Trigonal CoAuCuSn3 from first principles

The starting structure is that of SnCu (P6_3/mmc), with 1/3 of the Cu replaced by Co and 1/3 of the Cu replaced by Au in one ordered arrangement.

The geometry is from r2SCAN (our DFT code, 500 eV cutoff) under symmetry constraints. Single-point runs followed with the hybrid HSE06 (our DFT code). Values from PBEsol (our DFT code) and the machine-learned potential PET-OMat-S follow a separate relaxation.

Computing times, on virtual CPUs of a shared AMD EPYC server
Method | k-points | One run
r2SCAN (our DFT code) | 9×9×2 | 79 s on 1 CPU
r2SCAN (VASP) | 9×9×2 | not given
PBEsol (our DFT code) | 9×9×2 | 61 s on 1 CPU
OFR2 (VASP) | 9×9×2 | not given
r2SCAN+rVV10 (our DFT code) | 9×9×2 | 56 s on 1 CPU
HSE06 (our DFT code) | 9×9×2 | 74 s on 8 CPUs
PET-OMat-S | n/a | under 1 s on 1 CPU
PBEsol+DMFT (w2dynamics) | 10×10×2 | not given
One run is the wall time to compute the 12-atom cell from scratch, at fixed geometry with those k-points, plus any analysis of its bands, orbitals and charges, which differs between methods. DMFT's k-points and times are for primitive cells, which can have fewer atoms, and one run covers its bands and all the iterations of its loop.

The properties listed below are for a state with no moment on Co. HSE06 tends to make a metal's bands too wide and its moments too large, so a GGA is often nearer to measurement. The density of states is a broadened average over interpolated bands, and can be 20% or more from the value at the Fermi level itself.

The crystal is trigonal (P-3m1). Its primitive cell in POSCAR format:
CoAuCuSn3
1.0
4.0875 0 0
-2.0438 3.5399 0
0 0 15.8538
Co Cu Sn Au
2 2 6 2
Direct
0 0 0.8319
0 0 0.1681
0 0 0.3248
0 0 0.6752
0.3333 0.6667 0.8994
0.6667 0.3333 0.1006
0.3333 0.6667 0.2401
0.6667 0.3333 0.4048
0.3333 0.6667 0.5952
0.6667 0.3333 0.7599
0 0 0
0 0 0.5

Formation energy (eV/atom): r2SCAN gives −0.012, PBEsol gives −0.134, PET-OMat-S gives −0.092
Volume per atom (Å³): r2SCAN gives 19.12, PBEsol gives 18.78, PET-OMat-S gives 19.74
Bulk modulus (GPa): PBEsol gives 109, PET-OMat-S gives 87
Density of states within 0.4 eV of E_F (states/eV per atom): r2SCAN gives 0.48, HSE06 gives 0.36, PBEsol gives 0.51
Shear modulus (GPa): PBEsol gives 43, PET-OMat-S gives 31
Debye temperature from elasticity (K): PBEsol gives 260, PET-OMat-S gives 222

It has no band gap in r2SCAN, and the states at the Fermi level are mainly Sn p and Co d. It has none in HSE06 either. Dynamical mean-field theory (PBEsol+DMFT in w2dynamics; U = 7.3 eV and J = 0.88 eV on Co d) describes the paramagnet at 600 K. Such results depend on U and J. The paramagnet is a Fermi liquid. It has a mass enhancement of 1.2 and no large unscreened d moment.

At 0 K, PBEsol finds no imaginary vibration at the zone centre.